Relaxed structures: Li2TaNbO6

In Li2TaNbO6, one Ta atom in 4 was replaced by Zr, Mo or Re. All runs used one cell of 40 atoms, in which the atoms and the lattice relaxed.

Re substituting for Ta in Li2TaNbO6 (R3), 1 in 4, spin-polarized, relaxed in PBEsol (VASP):
{"group": "R3", "cell": {"a": 10.266, "c": 13.753}, "sites": [["Li", "3a", 0, 0, 0.2215], ["Li", "3a", 0, 0, 0.7155], ["Li", "9b", 0.0008, 0.4992, 0.7163], ["Li", "9b", 0.1649, 0.3338, 0.5516], ["Nb", "3a", 0, 0, 0.4989], ["Nb", "9b", 0.0044, 0.5041, 0.5016], ["O", "9b", 0.0226, 0.6729, 0.432], ["O", "9b", 0.0229, 0.1714, 0.4315], ["O", "9b", 0.0242, 0.3532, 0.9305], ["O", "9b", 0.0242, 0.8568, 0.9301], ["O", "9b", 0.1484, 0.4753, 0.4314], ["O", "9b", 0.1491, 0.6732, 0.9318], ["O", "9b", 0.1605, 0.1442, 0.5986], ["O", "9b", 0.1637, 0.024, 0.0947], ["Re", "3a", 0, 0, 0.0071], ["Ta", "9b", 0.1663, 0.8321, 0.3335]]}
